Relaxed structures: CsNaCl2

Films of CsNaCl2 with (11-20) faces were cut to different thicknesses. Each has the bulk's composition, and bare surfaces. Indices refer to the conventional cell of the ordered crystal (R-3m). The in-plane lattice was held at the bulk's, and all atoms relaxed.

The (11-20) surface of CsNaCl2 (R-3m), 4.4 Å film, relaxed in PBE (VASP):
8
Lattice="7.9996 0.0006 0 -2.4684 7.2893 0 0 0 15.223" pbc="T T F"
Cs 4 0 6.186
Cl 1.036 2.142 6.614
Cl 4.495 5.148 6.614
Na -1.234 3.645 7.363
Na 0 0 7.86
Cl 5.729 1.503 8.609
Cl -0.198 5.786 8.609
Cs 2.766 3.645 9.037

The (11-20) surface of CsNaCl2 (R-3m), 6.7 Å film, relaxed in PBE (VASP):
12
Lattice="7.9996 0.0006 0 -2.4684 7.2893 0 0 0 17.4461" pbc="T T F"
Cs 4 0 6.172
Cl 0.834 1.916 6.553
Cl 4.697 5.374 6.553
Na -1.234 3.645 7.028
Na 0 0 8.723
Cl 5.583 1.706 8.723
Cs 2.766 3.645 8.723
Cl -0.052 5.584 8.723
Na -1.234 3.645 10.418
Cl 0.834 1.916 10.893
Cl 4.697 5.374 10.893
Cs 4 0 11.274

The (11-20) surface of CsNaCl2 (R-3m), 8.9 Å film, relaxed in PBE (VASP):
16
Lattice="7.9996 0.0006 0 -2.4684 7.2893 0 0 0 19.6691" pbc="T T F"
Cs 4 0 5.742
Cl 0.955 2.097 6.224
Cl 4.577 5.193 6.224
Na -1.234 3.645 7.022
Na 0 0 7.621
Cl 5.657 1.483 8.272
Cl -0.126 5.807 8.272
Cs 2.766 3.645 8.656
Cs 4 0 11.013
Cl 1.108 2.162 11.397
Cl 4.423 5.127 11.397
Na -1.234 3.645 12.048
Na 0 0 12.647
Cl 5.811 1.549 13.445
Cl -0.28 5.741 13.445
Cs 2.766 3.645 13.927

The (11-20) surface of CsNaCl2 (R-3m), 11.1 Å film, relaxed in PBE (VASP):
20
Lattice="7.9996 0.0006 0 -2.4684 7.2893 0 0 0 21.8922" pbc="T T F"
Cs 4 0 6.072
Cl 0.896 1.899 6.473
Cl 4.636 5.391 6.473
Na -1.234 3.645 7.014
Na 0 0 8.465
Cl 5.639 1.749 8.58
Cs 2.766 3.645 8.629
Cl -0.107 5.541 8.58
Cs 4 0 10.946
Cl 0.909 1.824 10.946
Na -1.234 3.645 10.946
Cl 4.623 5.466 10.946
Cl 5.639 1.749 13.312
Cs 2.766 3.645 13.263
Cl -0.107 5.541 13.312
Na 0 0 13.428
Na -1.234 3.645 14.878
Cl 0.896 1.899 15.419
Cl 4.636 5.391 15.419
Cs 4 0 15.82
